Crystal record: PdAgCuO4 (Imma)

The starting structure is a calculated one from the Alexandria database (agm005060367).

VASP relaxed the cell in r2SCAN, with PBE PAW potentials (O, Cu, Pd, Ag), a 520 eV cutoff, Gaussian smearing of 0.1 eV. That geometry also served for SOGGA (VASP). A copy was also relaxed with PBEsol (VASP) and the machine-learned potential MACE-MPA-0.

Computing times, on virtual CPUs of a shared Intel Xeon server
Method | k-points | One run
r2SCAN (VASP) | 8×8×8 | not given
r2SCAN (GPAW) | 8×8×8 | 21 min on 8 CPUs
PBEsol (VASP) | 8×8×8 | not given
SOGGA (VASP) | 8×8×8 | not given
MACE-MPA-0 | n/a | under 1 s on 1 CPU
PBEsol+DMFT (w2dynamics) | 6×6×6 | not given
One run is the wall time to compute the 14-atom cell from scratch, at fixed geometry with those k-points, plus any analysis of its bands, orbitals and charges, which differs between methods. DMFT's k-points and times are for primitive cells, which can have fewer atoms, and one run covers its bands and all the iterations of its loop.

SOGGA is a GGA for solids, which keeps the gradient expansion to second order. The density of states is a broadened average over interpolated bands, and can be 20% or more from the value at the Fermi level itself. The k-mesh alone can make changes of about 3% in the density of states, so its trend here is hardly resolved.

The crystal is orthorhombic (Imma). Its primitive cell in fractional coordinates:
a, b, c = 6.348, 6.348, 6.348 Å; α, β, γ = 127.58°, 121.78°, 82.15°
O 0.7582 0.2092 0.549
O 0.2418 0.7908 0.451
O 0.1602 0.2092 0.951
O 0.8398 0.7908 0.049
O 0.7466 0.2261 0.9795
O 0.2534 0.7739 0.0205
O 0.7466 0.7671 0.5205
O 0.2534 0.2329 0.4795
Cu 0 0.5 0
Cu 0 0 0.5
Pd 0.5 0 0.5
Pd 0 0 0
Ag 0.4158 0.6658 0.75
Ag 0.5842 0.3342 0.25

At 0 K, MACE-MPA-0 finds no imaginary vibration at the zone centre.

Method | Formation energy (eV/atom) | Volume per atom (Å³) | Bulk modulus (GPa) | Density of states within 0.4 eV of E_F (states/eV per atom)
r2SCAN | −0.503 | 11.84 | n/a | 0.43
PBEsol | −0.446 | 11.66 | n/a | 0.48
MACE-MPA-0 | −0.482 | 12.41 | 91 | n/a
SOGGA | n/a | n/a | n/a | 0.48

It has no band gap in r2SCAN, and the states at the Fermi level are mainly O p and Cu d. In GPAW, r2SCAN gives a formation energy of −0.423 eV/atom. Dynamical mean-field theory (PBEsol+DMFT in w2dynamics; U = 9.4 eV and J = 0.98 eV on Cu d; U = 5.2 eV and J = 0.7 eV on Pd d; a static U of 8 eV on O p) describes the paramagnet at 600 K. Such results depend on U and J, and some true Mott insulators stay metals. The paramagnet is a Fermi liquid. It has a mass enhancement of 1.9 and no large unscreened d moment.